Relaxed structures: W3MoTe8

Shear strain was applied to W3MoTe8 between [001] and [100]. The strain is the decrease of the right angle between them, in hundredths of a radian. Indices refer to the conventional cell of the ordered crystal (Pm). Only the atoms relaxed in the strained cells.

W3MoTe8 (Pm), +1.12% shear strain between [001] and [100], relaxed in PBE+D3(BJ) (GPAW):
{"group": "Pm", "cell": {"a": 6.276, "b": 3.48, "c": 13.403, "beta": 90.59}, "sites": [["Mo", "1b", 0.9611, 0.5, 0.4845], ["Te", "1a", 0.212, 0, 0.599], ["Te", "1a", 0.3009, 0, 0.1484], ["Te", "1a", 0.6429, 0, 0.8859], ["Te", "1a", 0.8545, 0, 0.3376], ["Te", "1b", 0.1393, 0.5, 0.8368], ["Te", "1b", 0.3518, 0.5, 0.3862], ["Te", "1b", 0.7048, 0.5, 0.6467], ["Te", "1b", 0.7934, 0.5, 0.0995], ["W", "1a", 0.04, 0, 0.9846], ["W", "1a", 0.6028, 0, 0.4996], ["W", "1b", 0.3965, 0.5, 0.0007]]}

W3MoTe8 (Pm), +2.25% shear strain between [001] and [100], relaxed in PBE+D3(BJ) (GPAW):
{"group": "Pm", "cell": {"a": 6.276, "b": 3.48, "c": 13.404, "beta": 91.24}, "sites": [["Mo", "1b", 0.9212, 0.5, 0.4846], ["Te", "1a", 0.1751, 0, 0.5983], ["Te", "1a", 0.3419, 0, 0.1486], ["Te", "1a", 0.6798, 0, 0.8862], ["Te", "1a", 0.8134, 0, 0.3376], ["Te", "1b", 0.1732, 0.5, 0.8367], ["Te", "1b", 0.3091, 0.5, 0.3861], ["Te", "1b", 0.671, 0.5, 0.6469], ["Te", "1b", 0.836, 0.5, 0.0992], ["W", "1a", 0.0796, 0, 0.9846], ["W", "1a", 0.5634, 0, 0.4996], ["W", "1b", 0.4361, 0.5, 0.0008]]}

W3MoTe8 (Pm), +3.38% shear strain between [001] and [100], relaxed in PBE+D3(BJ) (GPAW):
{"group": "Pm", "cell": {"a": 6.276, "b": 3.48, "c": 13.405, "beta": 91.89}, "sites": [["Mo", "1b", 0.9247, 0.5, 0.4847], ["Te", "1a", 0.1816, 0, 0.5984], ["Te", "1a", 0.3416, 0, 0.1487], ["Te", "1a", 0.6733, 0, 0.8862], ["Te", "1a", 0.8138, 0, 0.3376], ["Te", "1b", 0.1664, 0.5, 0.8367], ["Te", "1b", 0.3101, 0.5, 0.386], ["Te", "1b", 0.6777, 0.5, 0.6469], ["Te", "1b", 0.835, 0.5, 0.0992], ["W", "1a", 0.0757, 0, 0.9845], ["W", "1a", 0.5673, 0, 0.4995], ["W", "1b", 0.4327, 0.5, 0.0009]]}
